Crystal record: Ti2Al3Ru3 (R-3m)

This crystal was built from TiAl3 (Pm-3m) by making a 2 + 2 superlattice of Al and Pt (111) planes, then replacing Pt by Ru.

The DFT code relaxed the cell in r2SCAN, with the DFT code's soft PAW datasets, plane waves to 500 eV, Gaussian smearing of 0.1 eV. A copy was also relaxed with PBEsol and the machine-learned potential PET-OMat-S.

Computing times, on virtual CPUs of a shared AMD EPYC server
Method | k-points | One run
r2SCAN | 7×7×7 | 1.9 min on 1 CPU
PBEsol | 7×7×7 | 69 s on 1 CPU
r2SCAN (second run) | 7×7×7 | 68 s on 1 CPU
PET-OMat-S | n/a | under 1 s on 1 CPU
One run is the wall time to compute the 16-atom cell from scratch, at fixed geometry with those k-points, plus any analysis of its bands, orbitals and charges, which differs between methods.

The density of states is a broadened average over interpolated bands, and can be 20% or more from the value at the Fermi level itself.

Formation energy (eV/atom): r2SCAN gives −0.442, PBEsol gives −0.400, PET-OMat-S gives −0.406
Volume per atom (Å³): r2SCAN gives 14.69, PBEsol gives 14.50, PET-OMat-S gives 14.92
Bulk modulus (GPa): r2SCAN gives 170, PBEsol gives 170, PET-OMat-S gives 153
Density of states within 0.4 eV of E_F (states/eV per atom): r2SCAN gives 0.77, PBEsol gives 0.80

It has no band gap in r2SCAN, and the states at the Fermi level are mainly Ru d and Ti d.

At 0 K, PBEsol finds no imaginary vibration at the zone centre.

The crystal is trigonal (R-3m). Its primitive cell in POSCAR format:
Ti2Al3Ru3
1.0
5.5517 0 0
-2.7758 4.8079 0
-2.7758 1.6026 8.8058
Ru Al Ti
6 6 4
Direct
0.496 0.504 0.998
0.254 0.746 0.252
0.496 0.9939 0.998
0.254 0.2561 0.252
0.0061 0.504 0.998
0.7439 0.746 0.252
0.7516 0.2484 0.7613
0.9984 0.0016 0.4887
0.7516 0.7418 0.7613
0.9984 0.5082 0.4887
0.2582 0.2484 0.7613
0.4918 0.0016 0.4887
0.0089 0.9911 0.0266
0.2533 0.7467 0.7599
0.4967 0.5033 0.4901
0.7411 0.2589 0.2234